Relaxed structures: ZnV2O6

Biaxial strain was applied to ZnV2O6 in the (001) plane. Positive strain is tensile. Indices refer to the conventional cell of the ordered crystal (C2/m). The atoms and the rest of the lattice relaxed, so that the only stress is the imposed one.

ZnV2O6 (C2/m), -0.8% biaxial strain in the (001) plane, relaxed in r2SCAN (VASP):
{"group": "C2/m", "cell": {"a": 9.178, "b": 3.469, "c": 6.63, "beta": 111.45}, "sites": [["O", "4i", 0.0301, 0, 0.7204], ["O", "4i", 0.1562, 0.5, 0.1108], ["O", "4i", 0.191, 0.5, 0.564], ["V", "4i", 0.1906, 0, 0.6548], ["Zn", "2a", 0, 0, 0]]}

ZnV2O6 (C2/m), -0.8% biaxial strain in the (001) plane, relaxed in PBEsol (GPAW):
{"group": "C2/m", "cell": {"a": 9.164, "b": 3.463, "c": 6.626, "beta": 111.24}, "sites": [["O", "4i", 0.0315, 0, 0.7226], ["O", "4i", 0.1551, 0.5, 0.1102], ["O", "4i", 0.1909, 0.5, 0.5636], ["V", "4i", 0.1919, 0, 0.6569], ["Zn", "2a", 0, 0, 0]]}

ZnV2O6 (C2/m), -1.6% biaxial strain in the (001) plane, relaxed in r2SCAN (VASP):
{"group": "C2/m", "cell": {"a": 9.106, "b": 3.441, "c": 6.701, "beta": 110.67}, "sites": [["O", "4i", 0.031, 0, 0.7231], ["O", "4i", 0.1555, 0.5, 0.1112], ["O", "4i", 0.1903, 0.5, 0.5635], ["V", "4i", 0.1924, 0, 0.6579], ["Zn", "2a", 0, 0, 0]]}

ZnV2O6 (C2/m), -1.6% biaxial strain in the (001) plane, relaxed in PBEsol (GPAW):
{"group": "C2/m", "cell": {"a": 9.093, "b": 3.435, "c": 6.698, "beta": 110.43}, "sites": [["O", "4i", 0.0325, 0, 0.7252], ["O", "4i", 0.1545, 0.5, 0.1106], ["O", "4i", 0.1903, 0.5, 0.5633], ["V", "4i", 0.1938, 0, 0.66], ["Zn", "2a", 0, 0, 0]]}

ZnV2O6 (C2/m), -2.4% biaxial strain in the (001) plane, relaxed in r2SCAN (VASP):
{"group": "C2/m", "cell": {"a": 9.034, "b": 3.413, "c": 6.77, "beta": 110.01}, "sites": [["O", "4i", 0.0313, 0, 0.7251], ["O", "4i", 0.1553, 0.5, 0.1115], ["O", "4i", 0.1895, 0.5, 0.5631], ["V", "4i", 0.1938, 0, 0.6605], ["Zn", "2a", 0, 0, 0]]}

ZnV2O6 (C2/m), -2.4% biaxial strain in the (001) plane, relaxed in PBEsol (GPAW):
{"group": "C2/m", "cell": {"a": 9.021, "b": 3.407, "c": 6.776, "beta": 109.63}, "sites": [["O", "4i", 0.0335, 0, 0.7281], ["O", "4i", 0.1538, 0.5, 0.1113], ["O", "4i", 0.1898, 0.5, 0.5632], ["V", "4i", 0.1957, 0, 0.6629], ["Zn", "2a", 0, 0, 0]]}

ZnV2O6 (C2/m), -2.4% biaxial strain in the (001) plane, other dimensions held, relaxed in r2SCAN (VASP):
{"group": "C2/m", "cell": {"a": 9.037, "b": 3.413, "c": 6.546, "beta": 111.63}, "sites": [["O", "4i", 0.0225, 0, 0.7153], ["O", "4i", 0.1588, 0.5, 0.1061], ["O", "4i", 0.1874, 0.5, 0.5601], ["V", "4i", 0.1872, 0, 0.6538], ["Zn", "2a", 0, 0, 0]]}

ZnV2O6 (C2/m), -2.4% biaxial strain in the (001) plane, other dimensions held, relaxed in PBEsol (GPAW):
{"group": "C2/m", "cell": {"a": 9.024, "b": 3.407, "c": 6.533, "beta": 111.65}, "sites": [["O", "4i", 0.0228, 0, 0.7161], ["O", "4i", 0.1582, 0.5, 0.1052], ["O", "4i", 0.1867, 0.5, 0.5589], ["V", "4i", 0.1875, 0, 0.655], ["Zn", "2a", 0, 0, 0]]}
